Crystal record: ZrTi2NbSi8 (Pmm2)

ZrTi2NbSi8 was derived from ZrTi2TaSi8 (Pmm2; itself made from TiSi2 by substitution) by replacing Ta by Nb.

We optimised the atoms and lattice with plane-wave r2SCAN in VASP, keeping the symmetry. For comparison we relaxed it with PBEsol (VASP) and the machine-learned potential MACE-MPA-0.

Computing times, on virtual CPUs of a shared Intel Xeon server
Method | k-points | One run
r2SCAN (VASP) | 9×9×2 | not given
r2SCAN (GPAW) | 9×9×2 | 2.4 min on 8 CPUs
PBEsol (VASP) | 9×9×2 | not given
rSCAN (VASP) | 9×9×2 | not given
MACE-MPA-0 | n/a | under 1 s on 1 CPU
One run is the wall time to compute the 12-atom cell from scratch, at fixed geometry with those k-points, plus any analysis of its bands, orbitals and charges, which differs between methods.

The density of states is a broadened average over interpolated bands, and can be 20% or more from the value at the Fermi level itself.

Property | Method and value
Formation energy (eV/atom) | r2SCAN gives −0.526, PBEsol gives −0.643, MACE-MPA-0 gives −0.550
Volume per atom (Å³) | r2SCAN gives 14.99, PBEsol gives 14.69, MACE-MPA-0 gives 15.08
Bulk modulus (GPa) | MACE-MPA-0 gives 153
Density of states within 0.4 eV of E_F (states/eV per atom) | r2SCAN gives 0.33, PBEsol gives 0.35

It has no band gap in r2SCAN.

At 0 K, MACE-MPA-0 finds no imaginary vibration in a supercell of 48 atoms.

The crystal is orthorhombic (Pmm2). Its primitive cell in extended XYZ format, in Å:
12
Lattice="3.5731 0 0 0 3.6013 0 0 0 13.9813" pbc="T T T"
Si 1.787 0 0.821
Si 1.787 1.801 13.226
Si 1.787 0 10.668
Si 1.787 1.801 3.382
Si 0 0 7.665
Si 0 1.801 6.11
Si 0 0 3.365
Si 0 1.801 10.66
Ti 0 0 12.655
Ti 0 1.801 1.435
Zr 1.787 1.801 8.508
Nb 1.787 0 5.393